Relaxed structures: SiCl2F3I

In SiCl2F3I at 0.5 GPa, every I atom was replaced by Br or At. Each began in the structure of SiCl2F3I, and the atoms and the lattice relaxed at 0.5 GPa within its symmetry.

SiCl2F3I (Cmce), at 0.5 GPa, relaxed in rVV10 (our DFT code):
{"group": "Cmce", "cell": {"a": 6.449, "b": 8.101, "c": 23.193}, "sites": [["Cl", "8f", 0, 0.0836, 0.2956], ["Cl", "8f", 0, 0.1685, 0.1254], ["F", "8f", 0, 0.1009, 0.4346], ["F", "16g", 0.1994, 0.1304, 0.961], ["I", "8f", 0, 0.1158, 0.8275], ["Si", "8f", 0, 0.205, 0.9313]]}

SiCl2F3I (Cmce), at 0.5 GPa, relaxed in r2SCAN+D3(BJ)-ATM (our DFT code):
{"group": "Cmce", "cell": {"a": 6.41, "b": 8.228, "c": 23.143}, "sites": [["Cl", "8f", 0, 0.0988, 0.2959], ["Cl", "8f", 0, 0.159, 0.1214], ["F", "8f", 0, 0.1094, 0.4346], ["F", "16g", 0.1982, 0.1305, 0.9614], ["I", "8f", 0, 0.1138, 0.8294], ["Si", "8f", 0, 0.202, 0.932]]}

SiCl2F3I (Cmce), at 0.5 GPa, relaxed in HSE06+D3 (VASP) (doubtful: it relaxed to a cell whose proportions differ from the given one's by over 8%):
{"group": "Cmce", "cell": {"a": 6.75, "b": 8.008, "c": 23.581}, "sites": [["Cl", "8f", 0, 0.0886, 0.2964], ["Cl", "8f", 0, 0.158, 0.124], ["F", "8f", 0, 0.0995, 0.432], ["F", "16g", 0.1888, 0.1336, 0.9586], ["I", "8f", 0, 0.1186, 0.829], ["Si", "8f", 0, 0.2061, 0.9295]]}

SiCl2F3Br (Cmce), at 0.5 GPa, relaxed in r2SCAN+D3(BJ) (our DFT code):
{"group": "Cmce", "cell": {"a": 6.518, "b": 7.68, "c": 22.682}, "sites": [["Br", "8f", 0, 0.1412, 0.8308], ["Cl", "8f", 0, 0.0707, 0.2969], ["Cl", "8f", 0, 0.1463, 0.1252], ["F", "8f", 0, 0.0923, 0.4327], ["F", "16g", 0.1964, 0.1313, 0.9578], ["Si", "8f", 0, 0.2061, 0.9286]]}

SiCl2F3Br (Cmce), at 0.5 GPa, relaxed in rVV10 (our DFT code):
{"group": "Cmce", "cell": {"a": 6.552, "b": 7.653, "c": 22.701}, "sites": [["Br", "8f", 0, 0.1381, 0.8292], ["Cl", "8f", 0, 0.0632, 0.296], ["Cl", "8f", 0, 0.1573, 0.1284], ["F", "8f", 0, 0.0871, 0.4323], ["F", "16g", 0.1974, 0.1308, 0.9576], ["Si", "8f", 0, 0.2082, 0.928]]}

SiCl2F3At (Cmce), at 0.5 GPa, relaxed in r2SCAN+D3(BJ) (our DFT code):
{"group": "Cmce", "cell": {"a": 6.399, "b": 8.371, "c": 23.29}, "sites": [["At", "8f", 0, 0.1046, 0.8281], ["Cl", "8f", 0, 0.1024, 0.2931], ["Cl", "8f", 0, 0.169, 0.1214], ["F", "8f", 0, 0.1139, 0.4353], ["F", "16g", 0.198, 0.1299, 0.963], ["Si", "8f", 0, 0.2004, 0.9334]]}

SiCl2F3At (Cmce), at 0.5 GPa, relaxed in rVV10 (our DFT code):
{"group": "Cmce", "cell": {"a": 6.46, "b": 8.265, "c": 23.494}, "sites": [["At", "8f", 0, 0.105, 0.8265], ["Cl", "8f", 0, 0.0903, 0.2929], ["Cl", "8f", 0, 0.1789, 0.1251], ["F", "8f", 0, 0.1061, 0.4349], ["F", "16g", 0.1986, 0.1303, 0.9626], ["Si", "8f", 0, 0.2031, 0.9326]]}

SiCl2F3At (Cmce), at 0.5 GPa, relaxed in r2SCAN+D3(BJ)-ATM (our DFT code):
{"group": "Cmce", "cell": {"a": 6.417, "b": 8.376, "c": 23.352}, "sites": [["At", "8f", 0, 0.1037, 0.8282], ["Cl", "8f", 0, 0.1036, 0.293], ["Cl", "8f", 0, 0.1696, 0.1213], ["F", "8f", 0, 0.1139, 0.4348], ["F", "16g", 0.1975, 0.1302, 0.9629], ["Si", "8f", 0, 0.2005, 0.9332]]}
